Relaxed structures: ScAgZn2

In ScAgZn2, every Sc atom was replaced by Zr or La. Each began in the structure of ScAgZn2, and the atoms and the lattice relaxed within its symmetry.

ScAgZn2 (F-43m), relaxed in PBEsol+SOC (VASP):
{"group": "F-43m", "cell": {"a": 6.377}, "sites": [["Ag", "4c", 0.25, 0.25, 0.25], ["Sc", "4a", 0, 0, 0], ["Zn", "4b", 0, 0, 0.5], ["Zn", "4d", 0.25, 0.25, 0.75]]}

ScAgZn2 (F-43m), relaxed in MS-B86bl (VASP):
{"group": "F-43m", "cell": {"a": 6.459}, "sites": [["Ag", "4c", 0.25, 0.25, 0.25], ["Sc", "4a", 0, 0, 0], ["Zn", "4b", 0, 0, 0.5], ["Zn", "4d", 0.25, 0.25, 0.75]]}

ScAgZn2 (F-43m), relaxed in MS2 (VASP):
{"group": "F-43m", "cell": {"a": 6.402}, "sites": [["Ag", "4c", 0.25, 0.25, 0.25], ["Sc", "4a", 0, 0, 0], ["Zn", "4b", 0, 0, 0.5], ["Zn", "4d", 0.25, 0.25, 0.75]]}

ScAgZn2 (F-43m), relaxed in HISS (our DFT code):
{"group": "F-43m", "cell": {"a": 6.469}, "sites": [["Ag", "4c", 0.25, 0.25, 0.25], ["Sc", "4a", 0, 0, 0], ["Zn", "4b", 0, 0, 0.5], ["Zn", "4d", 0.25, 0.25, 0.75]]}

ZrAgZn2 (F-43m), relaxed in PBEsol (our DFT code):
{"group": "F-43m", "cell": {"a": 6.409}, "sites": [["Ag", "4c", 0.25, 0.25, 0.25], ["Zn", "4b", 0, 0, 0.5], ["Zn", "4d", 0.25, 0.25, 0.75], ["Zr", "4a", 0, 0, 0]]}

ZrAgZn2 (F-43m), relaxed in PBEsol+SOC (VASP):
{"group": "F-43m", "cell": {"a": 6.41}, "sites": [["Ag", "4c", 0.25, 0.25, 0.25], ["Zn", "4b", 0, 0, 0.5], ["Zn", "4d", 0.25, 0.25, 0.75], ["Zr", "4a", 0, 0, 0]]}

ZrAgZn2 (F-43m), relaxed in MS-B86bl (VASP):
{"group": "F-43m", "cell": {"a": 6.468}, "sites": [["Ag", "4c", 0.25, 0.25, 0.25], ["Zn", "4b", 0, 0, 0.5], ["Zn", "4d", 0.25, 0.25, 0.75], ["Zr", "4a", 0, 0, 0]]}

ZrAgZn2 (F-43m), relaxed in MS2 (VASP):
{"group": "F-43m", "cell": {"a": 6.424}, "sites": [["Ag", "4c", 0.25, 0.25, 0.25], ["Zn", "4b", 0, 0, 0.5], ["Zn", "4d", 0.25, 0.25, 0.75], ["Zr", "4a", 0, 0, 0]]}

ZrAgZn2 (F-43m), relaxed in HSE06 (our DFT code):
{"group": "F-43m", "cell": {"a": 6.495}, "sites": [["Ag", "4c", 0.25, 0.25, 0.25], ["Zn", "4b", 0, 0, 0.5], ["Zn", "4d", 0.25, 0.25, 0.75], ["Zr", "4a", 0, 0, 0]]}

ZrAgZn2 (F-43m), relaxed in HISS (our DFT code):
{"group": "F-43m", "cell": {"a": 6.479}, "sites": [["Ag", "4c", 0.25, 0.25, 0.25], ["Zn", "4b", 0, 0, 0.5], ["Zn", "4d", 0.25, 0.25, 0.75], ["Zr", "4a", 0, 0, 0]]}

LaAgZn2 (F-43m), unstable to distortion according to a learned potential, relaxed in PBEsol (our DFT code):
{"group": "F-43m", "cell": {"a": 6.875}, "sites": [["Ag", "4c", 0.25, 0.25, 0.25], ["La", "4a", 0, 0, 0], ["Zn", "4b", 0, 0, 0.5], ["Zn", "4d", 0.25, 0.25, 0.75]]}

LaAgZn2 (F-43m), unstable to distortion according to a learned potential, relaxed in PBEsol+SOC (VASP):
{"group": "F-43m", "cell": {"a": 6.871}, "sites": [["Ag", "4c", 0.25, 0.25, 0.25], ["La", "4a", 0, 0, 0], ["Zn", "4b", 0, 0, 0.5], ["Zn", "4d", 0.25, 0.25, 0.75]]}

LaAgZn2 (F-43m), unstable to distortion according to a learned potential, relaxed in MS-B86bl (VASP):
{"group": "F-43m", "cell": {"a": 6.951}, "sites": [["Ag", "4c", 0.25, 0.25, 0.25], ["La", "4a", 0, 0, 0], ["Zn", "4b", 0, 0, 0.5], ["Zn", "4d", 0.25, 0.25, 0.75]]}

LaAgZn2 (F-43m), unstable to distortion according to a learned potential, relaxed in MS2 (VASP):
{"group": "F-43m", "cell": {"a": 6.888}, "sites": [["Ag", "4c", 0.25, 0.25, 0.25], ["La", "4a", 0, 0, 0], ["Zn", "4b", 0, 0, 0.5], ["Zn", "4d", 0.25, 0.25, 0.75]]}

LaAgZn2 (F-43m), unstable to distortion according to a learned potential, relaxed in HSE06 (our DFT code):
{"group": "F-43m", "cell": {"a": 7.016}, "sites": [["Ag", "4c", 0.25, 0.25, 0.25], ["La", "4a", 0, 0, 0], ["Zn", "4b", 0, 0, 0.5], ["Zn", "4d", 0.25, 0.25, 0.75]]}

LaAgZn2 (F-43m), unstable to distortion according to a learned potential, relaxed in HISS (our DFT code):
{"group": "F-43m", "cell": {"a": 7.015}, "sites": [["Ag", "4c", 0.25, 0.25, 0.25], ["La", "4a", 0, 0, 0], ["Zn", "4b", 0, 0, 0.5], ["Zn", "4d", 0.25, 0.25, 0.75]]}

LaAgZn2 (F-43m), held on the lattice of ScAgZn2, relaxed in r2SCAN (our DFT code):
{"group": "F-43m", "cell": {"a": 6.425}, "sites": [["Ag", "4c", 0.25, 0.25, 0.25], ["La", "4a", 0, 0, 0], ["Zn", "4b", 0, 0, 0.5], ["Zn", "4d", 0.25, 0.25, 0.75]]}

LaAgZn2 (F-43m), held on the lattice of ScAgZn2, relaxed in PBEsol (our DFT code):
{"group": "F-43m", "cell": {"a": 6.376}, "sites": [["Ag", "4c", 0.25, 0.25, 0.25], ["La", "4a", 0, 0, 0], ["Zn", "4b", 0, 0, 0.5], ["Zn", "4d", 0.25, 0.25, 0.75]]}

LaAgZn2 (F-43m), held on the lattice of ScAgZn2, relaxed in PBEsol+SOC (VASP):
{"group": "F-43m", "cell": {"a": 6.377}, "sites": [["Ag", "4c", 0.25, 0.25, 0.25], ["La", "4a", 0, 0, 0], ["Zn", "4b", 0, 0, 0.5], ["Zn", "4d", 0.25, 0.25, 0.75]]}

LaAgZn2 (F-43m), held on the lattice of ScAgZn2, relaxed in MS-B86bl (VASP):
{"group": "F-43m", "cell": {"a": 6.459}, "sites": [["Ag", "4c", 0.25, 0.25, 0.25], ["La", "4a", 0, 0, 0], ["Zn", "4b", 0, 0, 0.5], ["Zn", "4d", 0.25, 0.25, 0.75]]}

LaAgZn2 (F-43m), held on the lattice of ScAgZn2, relaxed in MS2 (VASP):
{"group": "F-43m", "cell": {"a": 6.402}, "sites": [["Ag", "4c", 0.25, 0.25, 0.25], ["La", "4a", 0, 0, 0], ["Zn", "4b", 0, 0, 0.5], ["Zn", "4d", 0.25, 0.25, 0.75]]}

LaAgZn2 (F-43m), held on the lattice of ScAgZn2, relaxed in HSE06 (our DFT code):
{"group": "F-43m", "cell": {"a": 6.484}, "sites": [["Ag", "4c", 0.25, 0.25, 0.25], ["La", "4a", 0, 0, 0], ["Zn", "4b", 0, 0, 0.5], ["Zn", "4d", 0.25, 0.25, 0.75]]}

LaAgZn2 (F-43m), held on the lattice of ScAgZn2, relaxed in HISS (our DFT code):
{"group": "F-43m", "cell": {"a": 6.469}, "sites": [["Ag", "4c", 0.25, 0.25, 0.25], ["La", "4a", 0, 0, 0], ["Zn", "4b", 0, 0, 0.5], ["Zn", "4d", 0.25, 0.25, 0.75]]}
